Relaxed structures: Ti2C

In Ti2C, one Ti atom in 16 was replaced by Ru, Sn or Sb. All runs used one cell of 24 atoms, in which the atoms and the lattice relaxed.

Ru substituting for Ti in Ti2C (I41/amd), 1 in 16, relaxed in r2SCAN:
24
Lattice="0 4.2712 -4.2712 -0.0112 4.2644 4.2644 8.6024 -0.0111 -0.0111" pbc="T T T"
Ti 5.342 3.232 -3.24
Ti 3.151 3.148 -1.124
C 1.056 3.199 -1.073
C 7.525 5.336 -1.085
Ti 5.435 5.377 -1.112
Ti 5.342 1.031 -1.039
Ti 7.565 3.273 -0.998
Ti 1.02 5.305 -1.04
Ti 3.265 1.016 1.016
Ti 1.02 3.231 1.033
Ti 7.572 5.316 1.045
C 5.377 1.066 1.066
Ti 7.464 1.052 1.052
Ti 5.435 3.159 1.106
C 7.525 3.186 1.065
C 1.063 5.329 1.057
Ti 3.154 5.374 1.102
Ti 1.078 7.415 1.067
C 3.21 7.462 1.05
Ti 1.078 5.338 3.143
Ti 3.315 3.232 3.232
C 5.389 3.195 3.195
Ru 7.493 3.153 3.153
C 3.21 5.322 3.191

Sn substituting for Ti in Ti2C (I41/amd), 1 in 16, relaxed in r2SCAN:
24
Lattice="0 4.3264 -4.3264 -0.0051 4.3224 4.3224 8.6427 -0.0051 -0.0051" pbc="T T T"
Ti 5.46 5.469 -1.156
C 1.082 3.236 -1.09
Ti 3.191 3.188 -1.139
Ti 7.622 3.263 -1.063
C 7.544 5.34 -1.1
Ti 1.015 5.333 -1.039
Ti 3.288 1.019 1.019
C 7.544 3.226 1.013
Ti 1.015 3.287 1.007
Ti 7.592 5.329 1.002
Ti 5.327 7.608 1.015
C 5.401 1.066 1.066
Ti 5.46 3.171 1.143
C 1.054 5.396 1.069
Ti 3.163 5.447 1.12
Ti 1.146 7.501 1.142
C 3.234 7.554 1.073
Ti 7.507 1.16 1.16
C 5.333 3.225 3.225
C 3.234 5.4 3.228
Ti 1.146 5.468 3.174
Ti 3.255 3.295 3.295
Ti 5.327 5.341 3.282
Sn 7.698 3.391 3.391

Sb substituting for Ti in Ti2C (I41/amd), 1 in 16, relaxed in r2SCAN:
24
Lattice="0 4.3059 -4.3059 0.0204 4.3246 4.3246 8.6774 0.0201 0.0201" pbc="T T T"
Ti 1.165 3.174 -3.159
Ti 1.165 1.147 -1.132
C 1.095 3.242 -1.064
Ti 3.205 3.187 -1.119
C 7.569 5.346 -1.075
Ti 5.485 5.448 -1.133
Ti 7.671 3.288 -1.018
Ti 1.013 5.342 -1.014
Ti 3.322 1.031 1.031
C 7.569 3.231 1.04
Ti 1.013 3.292 1.036
Ti 7.634 5.346 1.04
Ti 5.383 7.594 1.027
C 5.428 1.076 1.076
Ti 5.485 3.173 1.142
C 1.075 5.397 1.092
Ti 3.186 5.444 1.138
C 3.28 7.549 1.098
Ti 7.528 1.169 1.169
C 5.357 3.214 3.214
C 3.28 5.404 3.243
Ti 3.298 3.306 3.306
Ti 5.383 5.333 3.288
Sb 7.806 3.482 3.482

Sb substituting for Ti in Ti2C (I41/amd), 1 in 16, relaxed in PBEsol:
24
Lattice="0 4.2739 -4.2739 0.017 4.2886 4.2886 8.598 0.0167 0.0167" pbc="T T T"
Ti 1.148 3.154 -3.141
Ti 1.148 1.133 -1.12
C 1.083 3.214 -1.06
Ti 3.177 3.164 -1.11
C 7.505 5.313 -1.068
Ti 5.429 5.401 -1.125
Ti 7.594 3.259 -1.015
Ti 1.01 5.3 -1.013
Ti 3.286 1.024 1.024
C 7.505 3.206 1.039
Ti 1.01 3.261 1.026
Ti 7.562 5.304 1.03
Ti 5.331 7.533 1.023
C 5.377 1.065 1.065
Ti 5.429 3.149 1.127
C 1.064 5.353 1.079
Ti 3.161 5.398 1.124
C 3.244 7.489 1.085
Ti 7.464 1.151 1.151
C 5.323 3.194 3.194
C 3.244 5.359 3.215
Ti 3.266 3.273 3.273
Ti 5.331 5.297 3.259
Sb 7.708 3.426 3.426
